Relaxed structures: La2PTe

One point defect at a time was put into La2PTe: P vacancy; Te vacancy; H interstitial. The perfect cell has 28 atoms. Its lattice was held, and the atoms relaxed.

A neutral P vacancy in La2PTe (R-3m), 28-atom cell, relaxed in r2SCAN:
{"group": "R-3", "cell": {"a": 11.579, "c": 22.343}, "sites": [["La", "6c", 0, 0, 0.2622], ["La", "18f", 0.0478, 0.2384, 0.4054], ["La", "18f", 0.0498, 0.2477, 0.9264], ["P", "18f", 0.0484, 0.2392, 0.6667], ["Te", "3b", 0, 0, 0.5], ["Te", "18f", 0.048, 0.2362, 0.166]]}

A neutral P vacancy in La2PTe (R-3m), 28-atom cell, relaxed in PBEsol:
{"group": "R-3", "cell": {"a": 11.398, "c": 22.026}, "sites": [["La", "6c", 0, 0, 0.2618], ["La", "18f", 0.0478, 0.2384, 0.4059], ["La", "18f", 0.0496, 0.2472, 0.9261], ["P", "18f", 0.0484, 0.2393, 0.6667], ["Te", "3b", 0, 0, 0.5], ["Te", "18f", 0.0476, 0.2362, 0.1662]]}

A neutral Te vacancy in La2PTe (R-3m), 28-atom cell, relaxed in r2SCAN:
{"group": "R-3", "cell": {"a": 11.579, "c": 22.343}, "sites": [["La", "6c", 0, 0, 0.261], ["La", "18f", 0.0454, 0.2358, 0.4048], ["La", "18f", 0.0487, 0.2382, 0.9274], ["P", "3a", 0, 0, 0], ["P", "18f", 0.0452, 0.2393, 0.6672], ["Te", "18f", 0.0503, 0.2414, 0.1671]]}

A neutral Te vacancy in La2PTe (R-3m), 28-atom cell, relaxed in PBEsol:
{"group": "R-3", "cell": {"a": 11.398, "c": 22.026}, "sites": [["La", "6c", 0, 0, 0.2602], ["La", "18f", 0.0453, 0.237, 0.4047], ["La", "18f", 0.0484, 0.2378, 0.9269], ["P", "3a", 0, 0, 0], ["P", "18f", 0.0451, 0.2389, 0.6672], ["Te", "18f", 0.0503, 0.2417, 0.1671]]}

A neutral H interstitial in La2PTe (R-3m), 28-atom cell, relaxed in r2SCAN:
{"group": "R3", "cell": {"a": 11.579, "c": 22.343}, "sites": [["H", "3a", 0, 0, 0.2217], ["La", "3a", 0, 0, 0.1145], ["La", "3a", 0, 0, 0.5881], ["La", "9b", 0.0451, 0.2256, 0.2534], ["La", "9b", 0.0474, 0.2381, 0.7761], ["La", "9b", 0.1417, 0.7134, 0.1111], ["La", "9b", 0.1461, 0.7171, 0.5885], ["P", "3a", 0, 0, 0.8484], ["P", "9b", 0.0448, 0.2387, 0.5167], ["P", "9b", 0.1344, 0.7176, 0.8474], ["Te", "3a", 0, 0, 0.3543], ["Te", "9b", 0.0498, 0.2393, 0.0162], ["Te", "9b", 0.1431, 0.7163, 0.3482]]}

A neutral H interstitial in La2PTe (R-3m), 28-atom cell, relaxed in PBEsol:
{"group": "R3", "cell": {"a": 11.398, "c": 22.026}, "sites": [["H", "3a", 0, 0, 0.2216], ["La", "3a", 0, 0, 0.1136], ["La", "3a", 0, 0, 0.5885], ["La", "9b", 0.0454, 0.2268, 0.254], ["La", "9b", 0.0474, 0.238, 0.7757], ["La", "9b", 0.1416, 0.7133, 0.1107], ["La", "9b", 0.1457, 0.7166, 0.5889], ["P", "3a", 0, 0, 0.8484], ["P", "9b", 0.045, 0.2387, 0.5167], ["P", "9b", 0.1353, 0.7173, 0.8476], ["Te", "3a", 0, 0, 0.3538], ["Te", "9b", 0.0496, 0.2393, 0.0162], ["Te", "9b", 0.143, 0.7162, 0.3483]]}
